Relaxed structures: SnO2

Films of SnO2 with (0001) faces were cut to different thicknesses. Each has the bulk's composition, and bare surfaces. The in-plane lattice was held at the bulk's, and all atoms relaxed.

The (0001) surface of SnO2 (P3221), 12.8 Å film, relaxed in PBE:
18
Lattice="5.4817 0 0 -2.7408 4.7473 0 0 0 24.7037" pbc="T T F"
O 3.147 0.355 7.439
O 2.699 3.094 8.304
Sn 0.759 3.372 8.251
O -0.019 1.667 8.759
Sn 3.506 1.512 9.151
O 0.415 4.403 10.016
O 3.653 2.471 11.073
Sn -0.436 3.766 11.808
O 1.457 0.783 12.037
O 1.334 3.877 12.667
Sn 2.438 2.26 12.896
O -1.226 2.819 13.631
O 1.461 1.842 14.688
Sn -0.321 2.467 15.553
O 4.048 0.85 15.945
O -1.288 3.957 16.399
Sn 2.182 1.029 16.453
O 0.86 2.199 17.264
